Relaxed structures: EuCuSF

A uniaxial stress strained EuCuSF along [001]. Positive strain is tensile. The atoms and the rest of the lattice relaxed, so that the only stress is the imposed one.

EuCuSF (P4/nmm), spin-polarized, relaxed in PBEsol (VASP):
{"group": "P4/nmm", "origin": 2, "cell": {"a": 3.834, "c": 8.467}, "sites": [["Cu", "2a", 0.25, 0.75, 0], ["Eu", "2c", 0.25, 0.25, 0.6789], ["F", "2b", 0.25, 0.75, 0.5], ["S", "2c", 0.25, 0.25, 0.1677]]}

EuCuSF (P4/nmm), spin-polarized, relaxed in r2SCAN (VASP):
{"group": "P4/nmm", "origin": 2, "cell": {"a": 3.89, "c": 8.593}, "sites": [["Cu", "2a", 0.25, 0.75, 0], ["Eu", "2c", 0.25, 0.25, 0.6756], ["F", "2b", 0.25, 0.75, 0.5], ["S", "2c", 0.25, 0.25, 0.1649]]}

EuCuSF (P4/nmm), -1% uniaxial strain along [001], spin-polarized, relaxed in PBEsol (VASP):
{"group": "P4/nmm", "origin": 2, "cell": {"a": 3.847, "c": 8.382}, "sites": [["Cu", "2a", 0.25, 0.75, 0], ["Eu", "2c", 0.25, 0.25, 0.6793], ["F", "2b", 0.25, 0.75, 0.5], ["S", "2c", 0.25, 0.25, 0.1679]]}

EuCuSF (P4/nmm), -1% uniaxial strain along [001], spin-polarized, relaxed in r2SCAN (VASP):
{"group": "P4/nmm", "origin": 2, "cell": {"a": 3.903, "c": 8.506}, "sites": [["Cu", "2a", 0.25, 0.75, 0], ["Eu", "2c", 0.25, 0.25, 0.676], ["F", "2b", 0.25, 0.75, 0.5], ["S", "2c", 0.25, 0.25, 0.1651]]}

EuCuSF (P4/nmm), +1% uniaxial strain along [001], spin-polarized, relaxed in PBEsol (VASP):
{"group": "P4/nmm", "origin": 2, "cell": {"a": 3.822, "c": 8.551}, "sites": [["Cu", "2a", 0.25, 0.75, 0], ["Eu", "2c", 0.25, 0.25, 0.6785], ["F", "2b", 0.25, 0.75, 0.5], ["S", "2c", 0.25, 0.25, 0.1675]]}

EuCuSF (P4/nmm), +1% uniaxial strain along [001], spin-polarized, relaxed in r2SCAN (VASP):
{"group": "P4/nmm", "origin": 2, "cell": {"a": 3.878, "c": 8.678}, "sites": [["Cu", "2a", 0.25, 0.75, 0], ["Eu", "2c", 0.25, 0.25, 0.6752], ["F", "2b", 0.25, 0.75, 0.5], ["S", "2c", 0.25, 0.25, 0.1647]]}

EuCuSF (P4/nmm), +2% uniaxial strain along [001], spin-polarized, relaxed in PBEsol (VASP):
{"group": "P4/nmm", "origin": 2, "cell": {"a": 3.811, "c": 8.636}, "sites": [["Cu", "2a", 0.25, 0.75, 0], ["Eu", "2c", 0.25, 0.25, 0.678], ["F", "2b", 0.25, 0.75, 0.5], ["S", "2c", 0.25, 0.25, 0.1672]]}

EuCuSF (P4/nmm), +2% uniaxial strain along [001], spin-polarized, relaxed in r2SCAN (VASP):
{"group": "P4/nmm", "origin": 2, "cell": {"a": 3.867, "c": 8.763}, "sites": [["Cu", "2a", 0.25, 0.75, 0], ["Eu", "2c", 0.25, 0.25, 0.6748], ["F", "2b", 0.25, 0.75, 0.5], ["S", "2c", 0.25, 0.25, 0.1645]]}

EuCuSF (P4/nmm), +2% uniaxial strain along [001], other dimensions held, spin-polarized, relaxed in PBEsol (VASP):
{"group": "P4/nmm", "origin": 2, "cell": {"a": 3.834, "c": 8.636}, "sites": [["Cu", "2a", 0.25, 0.75, 0], ["Eu", "2c", 0.25, 0.25, 0.6777], ["F", "2b", 0.25, 0.75, 0.5], ["S", "2c", 0.25, 0.25, 0.1665]]}

EuCuSF (P4/nmm), +2% uniaxial strain along [001], other dimensions held, spin-polarized, relaxed in r2SCAN (VASP):
{"group": "P4/nmm", "origin": 2, "cell": {"a": 3.891, "c": 8.763}, "sites": [["Cu", "2a", 0.25, 0.75, 0], ["Eu", "2c", 0.25, 0.25, 0.6744], ["F", "2b", 0.25, 0.75, 0.5], ["S", "2c", 0.25, 0.25, 0.1638]]}
